Computed properties of Ag2ScBO4 (I-4)

This crystal was modelled from Ag2AlBO4 (I-4) by replacing Al by Sc.

How was it computed?
Structure relaxed by HSE06 in our DFT code. Also run on that structure: the hybrid DD-r2SCANH+SOC (our DFT code) and RPA@r2SCAN (VASP). Relaxed separately: r2SCAN (our DFT code).

Computing times, on virtual CPUs of a shared AMD EPYC server
Method | k-points | One run
HSE06 (our DFT code) | 10×10×10 | 66 s on 12 CPUs
HSE06 (VASP) | 3×3×3 | not given
r2SCAN (our DFT code) | 10×10×10 | 1.7 min on 1 CPU
r2SCAN+rVV10 (VASP) | 10×10×10 | not given
DD-r2SCANH+SOC (our DFT code) | 6×6×6 | 2.5 min on 12 CPUs
RPA@r2SCAN (VASP) | n/a | not given
HSE06+BSE (VASP) | 8×8×8 | not given
One run is the wall time to compute the 8-atom cell from scratch, at fixed geometry with those k-points, plus any analysis of its bands, orbitals and charges, which differs between methods. One run of DD-r2SCANH+SOC (our DFT code) leaves out the run for its permittivity. Semilocal runs correct the energies, forces and stresses of HSE06 (VASP) for a coarse k-mesh, and a single run's time leaves them out. The time of a method with +BSE in its name includes its semilocal bands and screening, but not the run whose gap it borrows. The RPA's time for a cell covers about twenty starts of its program, on the primitive cell and several k-meshes, which count as one run.

The RPA's numerical error is about 5 meV per atom in a crystal with a clear gap and 15 in one without, or at times three times that, so it doesn't resolve smaller differences. DD-r2SCANH is a dielectric-dependent global hybrid on r2SCAN, whose share of exact exchange is 1/ε∞. By the cell's electronic permittivity in r2SCAN, 1/ε∞ is 21.9%.

Where are the atoms?
The crystal is tetragonal (I-4). Its primitive cell in extended XYZ format, in Å:
8
Lattice="-2.4264 2.4264 4.132 2.4264 -2.4264 4.132 2.4264 2.4264 -4.132" pbc="T T T"
B 0 2.426 2.066
O 1.422 -0.667 5.335
O 1.759 1.004 -1.203
O 1.004 3.094 1.203
O 0.667 1.422 2.929
Sc 0 0 4.132
Ag 0 0 0
Ag 2.426 0 2.066

Sc has 4 O at 1.98 Å; Ag has 4 O at 2.36 to 2.42 Å; B has 4 O at 1.48 Å.

What does the calculation predict?
Property | Method and value
Band gap (eV) | HSE06 gives 2.38, r2SCAN gives 1.29, DD-r2SCANH+SOC gives 3.11
Formation energy (eV/atom) | HSE06 gives −1.870, r2SCAN gives −1.958, RPA@r2SCAN gives −1.944
Volume per atom (Å³) | HSE06 gives 12.16, r2SCAN gives 12.10
Harmonic-mean electron mass (m_e) | r2SCAN gives 0.480

In HSE06 the gap is indirect; the conduction edge is mainly Ag s and O s. Excitons were added by the Bethe-Salpeter equation (HSE06+BSE, in VASP), on r2SCAN bands moved rigidly to the gap of HSE06. In tests, such excitons' binding energies lay 10 to 90% above those of published calculations. The ions are held still. In a polar crystal their screening weakens the real binding, at times severalfold if it is well under 1 eV. HSE06's gap is often 1 to 3 eV too narrow in a wide-gap crystal, and about 1 eV in a thin film, which puts the excitons too low by as much, and an index up to 15% too high. In HSE06+BSE, the lowest direct exciton's binding energy is 0.44 eV and the lowest bright exciton's energy is 2.41 eV. The binding energy counts from the smallest direct gap, and that exciton is bright.

What is known of its stability?
At 0 K, PBEsol in our DFT code finds no imaginary vibration at the zone centre.